Relaxed structures: Ge3Si4C3

A uniaxial stress strained Ge3Si4C3 along [11-20]. Positive strain is tensile. Indices refer to the conventional cell of the ordered crystal (R3m). The atoms and the rest of the lattice relaxed, so that the only stress is the imposed one.

Ge3Si4C3 (R3m), +1.5% uniaxial strain along [11-20], relaxed in r2SCAN (VASP):
{"group": "Cm", "cell": {"a": 5.934, "b": 3.485, "c": 14.753, "beta": 97.49}, "sites": [["C", "2a", 0.0072, 0.5, 0.5213], ["C", "2a", 0.0428, 0.5, 0.6301], ["C", "2a", 0.2032, 0.5, 0.1081], ["Ge", "2a", 0.1054, 0, 0.3098], ["Ge", "2a", 0.158, 0, 0.4752], ["Ge", "2a", 0.3549, 0, 0.0635], ["Si", "2a", 0.245, 0.5, 0.2367], ["Si", "2a", 0.3006, 0, 0.8999], ["Si", "2a", 0.3902, 0.5, 0.6728], ["Si", "2a", 0.4427, 0.5, 0.8327]]}

Ge3Si4C3 (R3m), +1.5% uniaxial strain along [11-20], relaxed in PBEsol (VASP):
{"group": "Cm", "cell": {"a": 5.858, "b": 3.441, "c": 14.882, "beta": 97.36}, "sites": [["C", "2a", 0.0071, 0.5, 0.5216], ["C", "2a", 0.0423, 0.5, 0.6286], ["C", "2a", 0.2033, 0.5, 0.1086], ["Ge", "2a", 0.1059, 0, 0.3121], ["Ge", "2a", 0.1577, 0, 0.4759], ["Ge", "2a", 0.3548, 0, 0.0647], ["Si", "2a", 0.2447, 0.5, 0.2361], ["Si", "2a", 0.3024, 0, 0.902], ["Si", "2a", 0.3901, 0.5, 0.6709], ["Si", "2a", 0.4416, 0.5, 0.8295]]}

Ge3Si4C3 (R3m), +3% uniaxial strain along [11-20], relaxed in r2SCAN (VASP):
{"group": "Cm", "cell": {"a": 5.922, "b": 3.537, "c": 14.706, "beta": 97.28}, "sites": [["C", "2a", 0.0075, 0.5, 0.5213], ["C", "2a", 0.0424, 0.5, 0.6301], ["C", "2a", 0.2035, 0.5, 0.108], ["Ge", "2a", 0.1068, 0, 0.3091], ["Ge", "2a", 0.158, 0, 0.4751], ["Ge", "2a", 0.3552, 0, 0.0637], ["Si", "2a", 0.2442, 0.5, 0.2371], ["Si", "2a", 0.3011, 0, 0.8996], ["Si", "2a", 0.3894, 0.5, 0.6728], ["Si", "2a", 0.4419, 0.5, 0.8332]]}

Ge3Si4C3 (R3m), +3% uniaxial strain along [11-20], relaxed in PBEsol (VASP):
{"group": "Cm", "cell": {"a": 5.85, "b": 3.491, "c": 14.827, "beta": 97.21}, "sites": [["C", "2a", 0.0071, 0.5, 0.5216], ["C", "2a", 0.042, 0.5, 0.6288], ["C", "2a", 0.2036, 0.5, 0.1083], ["Ge", "2a", 0.1075, 0, 0.3115], ["Ge", "2a", 0.1572, 0, 0.476], ["Ge", "2a", 0.3548, 0, 0.0647], ["Si", "2a", 0.2445, 0.5, 0.2363], ["Si", "2a", 0.3031, 0, 0.9015], ["Si", "2a", 0.3897, 0.5, 0.671], ["Si", "2a", 0.4405, 0.5, 0.8302]]}

Ge3Si4C3 (R3m), +4.5% uniaxial strain along [11-20], relaxed in r2SCAN (VASP):
{"group": "Cm", "cell": {"a": 5.91, "b": 3.588, "c": 14.661, "beta": 97.08}, "sites": [["C", "2a", 0.0076, 0.5, 0.5212], ["C", "2a", 0.0425, 0.5, 0.6302], ["C", "2a", 0.2037, 0.5, 0.1079], ["Ge", "2a", 0.1082, 0, 0.3086], ["Ge", "2a", 0.1581, 0, 0.4752], ["Ge", "2a", 0.3554, 0, 0.0639], ["Si", "2a", 0.2438, 0.5, 0.2374], ["Si", "2a", 0.3014, 0, 0.8992], ["Si", "2a", 0.3887, 0.5, 0.6727], ["Si", "2a", 0.4406, 0.5, 0.8336]]}

Ge3Si4C3 (R3m), +4.5% uniaxial strain along [11-20], relaxed in PBEsol (VASP):
{"group": "Cm", "cell": {"a": 5.841, "b": 3.542, "c": 14.755, "beta": 96.88}, "sites": [["C", "2a", 0.0071, 0.5, 0.5216], ["C", "2a", 0.041, 0.5, 0.6292], ["C", "2a", 0.2046, 0.5, 0.108], ["Ge", "2a", 0.1089, 0, 0.3109], ["Ge", "2a", 0.1569, 0, 0.4762], ["Ge", "2a", 0.3556, 0, 0.0646], ["Si", "2a", 0.2444, 0.5, 0.2365], ["Si", "2a", 0.3033, 0, 0.9009], ["Si", "2a", 0.3888, 0.5, 0.6711], ["Si", "2a", 0.4393, 0.5, 0.831]]}

Ge3Si4C3 (R3m), +4.5% uniaxial strain along [11-20], other dimensions held, relaxed in r2SCAN (VASP):
{"group": "Cm", "cell": {"a": 5.948, "b": 3.588, "c": 14.809, "beta": 97.69}, "sites": [["C", "2a", 0.2968, 0, 0.8917], ["C", "2a", 0.4569, 0, 0.3702], ["C", "2a", 0.4932, 0, 0.4784], ["Ge", "2a", 0.1453, 0.5, 0.9362], ["Ge", "2a", 0.3427, 0.5, 0.5248], ["Ge", "2a", 0.3911, 0.5, 0.6915], ["Si", "2a", 0.0593, 0, 0.1664], ["Si", "2a", 0.1106, 0, 0.3272], ["Si", "2a", 0.1984, 0.5, 0.1009], ["Si", "2a", 0.2556, 0, 0.7627]]}

Ge3Si4C3 (R3m), +4.5% uniaxial strain along [11-20], other dimensions held, relaxed in PBEsol (VASP):
{"group": "Cm", "cell": {"a": 5.871, "b": 3.542, "c": 14.946, "beta": 97.52}, "sites": [["C", "2a", 0.2971, 0, 0.8915], ["C", "2a", 0.4572, 0, 0.3714], ["C", "2a", 0.4933, 0, 0.4779], ["Ge", "2a", 0.1465, 0.5, 0.9354], ["Ge", "2a", 0.3437, 0.5, 0.5238], ["Ge", "2a", 0.3904, 0.5, 0.6891], ["Si", "2a", 0.0608, 0, 0.1692], ["Si", "2a", 0.1096, 0, 0.3287], ["Si", "2a", 0.1961, 0.5, 0.0992], ["Si", "2a", 0.2555, 0, 0.7637]]}
